VCuTe2 (P21/m)

VCuTe2 was modelled from NbCuTe2 (P21/m) by replacing Nb by V.

How was it computed?
We optimised the atoms and lattice with plane-wave r2SCAN in VASP, keeping the symmetry. For comparison we relaxed it with PBEsol (VASP) and the machine-learned potential PET-OMat-S.

Computing times, on virtual CPUs of a shared Intel Xeon server
Method | k-points | One run
r2SCAN (VASP) | 6×10×5 | not given
PBEsol (VASP) | 6×10×5 | not given
HSE06 (VASP) | 3×6×3 | not given
PET-OMat-S | n/a | under 1 s on 1 CPU
PBEsol+DMFT (w2dynamics) | 8×6×6 | 9.7 min on 8 CPUs
One run is the wall time to compute the 8-atom cell from scratch, at fixed geometry with those k-points, plus any analysis of its bands, orbitals and charges, which differs between methods. DMFT's k-points and times are for primitive cells, which can have fewer atoms, and one run covers its bands and all the iterations of its loop.

r2SCAN tends to overstate a metal's moments. The density of states is a broadened average over interpolated bands, and can be 20% or more from the value at the Fermi level itself. Bulk VCuTe2 was computed with parallel spins. At its relaxed geometry under PBEsol, one antiparallel start ends about 70 meV per magnetic atom higher, and no other order was tried.

Where are the atoms?
The crystal is monoclinic (P21/m). Its primitive cell in fractional coordinates:
a, b, c = 6.804, 4.039, 7.078 Å; α, β, γ = 90°, 108.63°, 90°
Cu 0.1035 0.75 0.0948
Cu 0.8965 0.25 0.9052
V 0.2991 0.75 0.5045
V 0.7009 0.25 0.4955
Te 0.507 0.75 0.2396
Te 0.493 0.25 0.7604
Te 0.9903 0.75 0.7076
Te 0.0097 0.25 0.2924

What does the calculation predict?
Property | r2SCAN | PBEsol | PET-OMat-S
Formation energy (eV/atom) | −0.414 | −0.223 | −0.243
Spin moment per atom (μB) | 0.50 | 0.49 | n/a
Volume per atom (Å³) | 23.04 | 21.71 | 23.07
Bulk modulus (GPa) | n/a | n/a | 48
Density of states at E_F (states/eV per atom) | 0.24 | 0.28 | n/a

It has no band gap in r2SCAN, and the states at the Fermi level are mainly V d. Dynamical mean-field theory (PBEsol+DMFT in w2dynamics; U = 4.9 eV and J = 0.64 eV on V d; a static U of 2 eV on Te p) describes the paramagnet at 600 K. Such results depend on U and J, and some true Mott insulators stay metals. The paramagnet is a bad metal, in which d electrons of V scatter too strongly to form quasiparticles, so it has no mass enhancement. It has unscreened d moments of up to 2.3 μB.

What is known of its stability?
At 0 K, PET-OMat-S finds no imaginary vibration in a supercell of 32 atoms.